Relaxed structures: K2SiP2

In K2SiP2, one K atom in 12 was replaced by Na or Cs. All runs used one cell of 30 atoms, in which the atoms and the lattice relaxed.

K2SiP2 (Ibam), relaxed in HSE06:
{"group": "Ibam", "cell": {"a": 6.897, "b": 12.967, "c": 6.109}, "sites": [["K", "8j", 0.1619, 0.354, 0], ["P", "8j", 0.1638, 0.0957, 0], ["Si", "4a", 0, 0, 0.25]]}

K2SiP2 (Ibam), relaxed in r2SCAN+SOC:
{"group": "Ibam", "cell": {"a": 6.869, "b": 12.978, "c": 6.095}, "sites": [["K", "8j", 0.1618, 0.3539, 0], ["P", "8j", 0.165, 0.0961, 0], ["Si", "4a", 0, 0, 0.25]]}

Na substituting for K in K2SiP2 (Ibam), 1 in 12, relaxed in PBEsol:
30
Lattice="3.4128 -6.3893 -3.0372 -3.3662 -6.3619 3.0315 -6.7787 0.0194 -12.137" pbc="T T T"
Si -3.357 -6.311 -13.66
P -4.473 -7.6 -12.162
K -5.655 -4.451 -12.149
Si -3.4 -6.351 -10.628
K -4.48 -1.848 -9.168
P -5.652 -11.375 -9.084
Na -5.427 -8.242 -9.097
P -2.299 -7.657 -9.127
P -8.976 -7.54 -9.09
P -4.597 -5.195 -9.09
K -7.84 -4.467 -9.104
Si -3.404 -6.403 -7.585
K -4.468 -10.907 -6.065
K -1.074 -8.246 -6.067
P -4.511 -7.66 -6.07
P -2.253 -5.144 -6.081
K -5.692 -4.539 -6.066
K -2.314 -1.876 -6.065
Si -3.378 -6.391 -4.556
P 2.289 -5.107 -3.054
K -2.249 -10.896 -3.041
K 1.124 -8.221 -3.03
P -2.239 -7.632 -3.035
P -4.512 -5.138 -3.041
K -1.074 -4.519 -3.048
P -1.115 -1.257 -3.018
Si -3.364 -6.375 -1.519
P -2.231 -5.099 -0.021
K -1.011 -8.19 0.069
Si -3.349 -6.342 1.513

Na substituting for K in K2SiP2 (Ibam), 1 in 12, relaxed in r2SCAN:
30
Lattice="3.4455 -6.4478 -3.0471 -3.3977 -6.4202 3.0424 -6.8422 0.0209 -12.1779" pbc="T T T"
Si -3.386 -6.367 -13.706
P -4.511 -7.643 -12.202
K -5.715 -4.484 -12.19
Si -3.431 -6.407 -10.66
P -2.323 -7.706 -9.157
K -4.519 -1.868 -9.191
P -5.713 -11.501 -9.113
Na -5.482 -8.303 -9.125
P -9.061 -7.584 -9.116
P -4.631 -5.26 -9.12
K -7.91 -4.493 -9.134
Si -3.436 -6.463 -7.612
K -4.504 -11 -6.084
K -1.078 -8.33 -6.088
P -4.55 -7.711 -6.09
P -2.282 -5.213 -6.104
K -5.751 -4.573 -6.085
K -2.341 -1.901 -6.083
Si -3.411 -6.452 -4.572
K -2.275 -10.991 -3.051
P -4.549 -5.208 -3.053
P 2.318 -5.178 -3.066
K -1.078 -4.556 -3.061
K 1.132 -8.304 -3.041
P -2.267 -7.682 -3.047
P -1.117 -1.249 -3.027
Si -3.394 -6.435 -1.523
P -2.257 -5.167 -0.022
K -1.018 -8.275 0.063
Si -3.376 -6.403 1.519

Cs substituting for K in K2SiP2 (Ibam), 1 in 12, relaxed in PBEsol:
30
Lattice="3.4377 -6.4826 -3.0418 -3.4297 -6.4758 3.0365 -6.8763 -0.0007 -12.1666" pbc="T T T"
Si -3.457 -6.537 -13.697
P -4.594 -7.751 -12.156
K -5.767 -4.666 -12.159
P -5.884 -1.347 -12.206
Si -3.39 -6.513 -10.653
P -5.632 -11.861 -9.167
P -4.469 -5.179 -9.153
Cs -5.855 -8.438 -9.099
P -2.241 -7.723 -9.111
K -8.037 -4.62 -9.142
K -4.561 -1.93 -9.093
Si -3.385 -6.451 -7.609
K -4.507 -11.06 -6.097
K -1.114 -8.338 -6.087
P -4.525 -7.695 -6.071
P -2.272 -5.188 -6.087
K -5.701 -4.581 -6.099
K -2.289 -1.851 -6.097
Si -3.401 -6.437 -4.558
P -4.538 -5.167 -3.053
P -1.188 -1.218 -3.07
K -2.311 -11.038 -3.045
K 1.089 -8.368 -3.037
P -2.292 -7.703 -3.031
P 2.296 -5.209 -3.012
K -1.127 -4.552 -3.021
Si -3.444 -6.443 -1.525
K -1.179 -8.356 -0.02
P -2.327 -5.214 0.023
Si -3.493 -6.476 1.516

Cs substituting for K in K2SiP2 (Ibam), 1 in 12, relaxed in r2SCAN:
30
Lattice="3.4702 -6.5422 -3.0549 -3.4665 -6.5363 3.0466 -6.9477 -0.0059 -12.2153" pbc="T T T"
Si -3.496 -6.605 -13.752
P -5.963 -1.343 -12.258
P -4.635 -7.811 -12.207
K -5.831 -4.709 -12.209
Si -3.426 -6.582 -10.699
P -5.696 -12.005 -9.21
P -4.511 -5.254 -9.195
K -8.113 -4.671 -9.181
Cs -5.943 -8.544 -9.132
P -2.278 -7.78 -9.147
K -4.603 -1.962 -9.128
Si -3.421 -6.512 -7.638
K -4.552 -11.162 -6.128
K -1.124 -8.419 -6.111
P -4.562 -7.746 -6.092
P -2.3 -5.253 -6.113
K -5.766 -4.622 -6.126
K -2.317 -1.872 -6.122
Si -3.435 -6.493 -4.578
K -2.343 -11.132 -3.06
K 1.089 -8.449 -3.051
P -4.577 -5.234 -3.067
P -1.2 -1.205 -3.084
P -2.323 -7.748 -3.042
P 2.326 -5.279 -3.024
K -1.133 -4.585 -3.032
Si -3.482 -6.5 -1.531
K -1.188 -8.436 -0.02
P -2.356 -5.281 0.022
Si -3.533 -6.535 1.515

Cs substituting for K in K2SiP2 (Ibam), 1 in 12, relaxed in r2SCAN+SOC:
30
Lattice="3.4743 -6.5473 -3.0549 -3.4663 -6.5372 3.0426 -6.9531 -0.0073 -12.2091" pbc="T T T"
Si -3.499 -6.611 -13.748
P -5.969 -1.346 -12.254
P -4.636 -7.819 -12.204
K -5.834 -4.715 -12.204
Si -3.428 -6.59 -10.696
P -5.693 -12.015 -9.209
P -4.513 -5.26 -9.193
K -8.117 -4.673 -9.179
Cs -5.949 -8.552 -9.127
P -2.278 -7.788 -9.143
K -4.606 -1.967 -9.12
Si -3.421 -6.518 -7.638
K -4.551 -11.169 -6.13
K -1.123 -8.423 -6.109
P -4.561 -7.749 -6.09
P -2.301 -5.258 -6.115
K -5.767 -4.625 -6.125
K -2.317 -1.874 -6.118
Si -3.434 -6.496 -4.577
K -2.341 -11.135 -3.063
K 1.091 -8.453 -3.052
P -4.576 -5.236 -3.067
P -1.202 -1.204 -3.082
P -2.323 -7.747 -3.042
P 2.33 -5.281 -3.025
K -1.132 -4.584 -3.032
Si -3.481 -6.501 -1.532
K -1.187 -8.437 -0.023
P -2.356 -5.281 0.02
Si -3.535 -6.533 1.512
